Hexagonal Sc6ZnS2 from first principles

This crystal was modelled from Sc6ZnTe2 (P-62m) by replacing Te by S, then rearranging the Zn and S atoms into a pattern of space group P-62c.

Method
r2SCAN: meta-GGA DFT (VASP), gave the structure
PBEsol: plane-wave DFT (VASP), relaxed for itself
PET-OMat-S: machine-learned potential, relaxed for itself

Computing times, on virtual CPUs of a shared Intel Xeon server
Method | k-points | One run
r2SCAN (VASP) | 5×6×6 | 3.1 min on 16 CPUs
PBEsol (VASP) | 5×6×6 | 2.6 min on 4 CPUs
OFR2 (VASP) | 5×6×6 | 2.6 min on 12 CPUs
PET-OMat-S | n/a | under 1 s on 1 CPU
One run is the wall time to compute the 18-atom cell from scratch, at fixed geometry with those k-points, plus any analysis of its bands, orbitals and charges, which differs between methods.

The formation energy's elemental references include the S8 molecule. The density of states is a broadened average over interpolated bands, and can be 20% or more from the value at the Fermi level itself.

Properties
Property | Method and value
Formation energy (eV/atom) | r2SCAN gives −0.894, PBEsol gives −0.869, PET-OMat-S gives −0.781
Volume per atom (Å³) | r2SCAN gives 19.05, PBEsol gives 18.36, PET-OMat-S gives 19.18
Bulk modulus (GPa) | PET-OMat-S gives 75
Density of states within 0.4 eV of E_F (states/eV per atom) | r2SCAN gives 0.98, PBEsol gives 1.11

It has no band gap in r2SCAN, and the states at the Fermi level are mainly Sc d. r2SCAN in the program GPAW has no result, as it didn't converge within the allowed steps. PBEsol in the program GPAW has no result, as it didn't converge within the allowed steps.

Stability
At 0 K, PET-OMat-S finds no imaginary vibration at the zone centre. In r2SCAN another ordering, of space group P-6, lies 33 meV/atom lower.

Structure
Hexagonal, P-62c (No. 190), with a = 7.288 Å, c = 7.457 Å
Sc 6g (0, 0.6022, 0), 6h (0.0047, 0.2618, 1/4)
S 2a (0, 0, 0), 2c (1/3, 2/3, 1/4)
Zn 2d (2/3, 1/3, 1/4)